Crystal record: EuRu4Sb12 (Im-3)

The starting structure is Materials Project mp-20855.

Method
VASP relaxed the atoms and the lattice in PBE+U, with PBE PAW potentials (Ru_pv, Sb, Eu), a 520 eV cutoff, Gaussian smearing of 0.1 eV, U = 6 eV on Eu f and 4×4×4 k-points along the computed cell's own vectors. The spins are collinear and spin–orbit coupling is left out, so no moment has an orbital part. An atom's moment is the part within a sphere round it, so the atoms' moments needn't add up to the cell's.

Computing times, on virtual CPUs of a shared server
Method | k-points | Work | Runs | Total CPU time
PBE+U (VASP) | 4×4×4 | 1 cell of 17 atoms, relaxed | 2 | 1.7 h
A total includes any relaxation, mostly from another method's geometry, and further runs for band edges, spin states, other properties or references, whose cells and meshes can differ.

The PBE+U formation energy is against the pure elements, each relaxed by the same method, and has no fitted corrections. In a test on known compounds, such values lay typically 0.05 eV per atom from measured enthalpies, and over 0.18 in one case of ten. It doesn't show whether the crystal is stable against other compounds.

Structure
The crystal is cubic (Im-3). Its 17-atom cell in JSON:
{"lattice_angstrom": [[-4.7007, 4.7007, 4.7007], [4.7007, -4.7007, 4.7007], [4.7007, 4.7007, -4.7007]], "species": ["Ru", "Ru", "Ru", "Ru", "Sb", "Sb", "Sb", "Sb", "Sb", "Sb", "Sb", "Sb", "Sb", "Sb", "Sb", "Sb", "Eu"], "fractional": [[0.0, 0.0, 0.5], [0.5, 0.0, 0.0], [0.0, 0.5, 0.0], [0.5, 0.5, 0.5], [0.342, 0.183, 0.8409], [0.658, 0.817, 0.1591], [0.8409, 0.342, 0.183], [0.4989, 0.8409, 0.658], [0.8409, 0.658, 0.4989], [0.5011, 0.1591, 0.342], [0.1591, 0.658, 0.817], [0.817, 0.1591, 0.658], [0.183, 0.8409, 0.342], [0.1591, 0.342, 0.5011], [0.658, 0.4989, 0.8409], [0.342, 0.5011, 0.1591], [0.0, 0.0, 0.0]]}

Spin moments in μB, in the same order of atoms:
PBE+U: −0.03 −0.03 −0.03 −0.03 0.00 0.00 0.00 0.00 0.00 0.00 0.00 0.00 0.00 0.00 0.00 0.00 6.74

Results
Net spin moment of the 17-atom cell: PBE+U gives 6.84 μB
Formation energy: PBE+U gives −0.302 eV/atom
Volume: PBE+U gives 24.44 Å³ per atom

In PBE+U the state given has parallel spins, and no gap or one of under 0.1 eV. Its spins started with sizes of 7 μB on Eu. The crystal was relaxed from a start with parallel spins. No other order was tried, so the true one is left open. The relaxation kept the symmetry of the atoms and their starting spins. Any distortions of under 0.02 Å were then averaged out.

Experiment
The measured lattice constant a is 9.2877 Å at 296 K (Bauer et al., 2004), while PBE+U gives 9.401 Å. The measured saturation moment per atom is 0.4294 μB at 2 K (Bauer et al., 2004; it includes the orbital moment), while PBE+U gives 0.40 μB.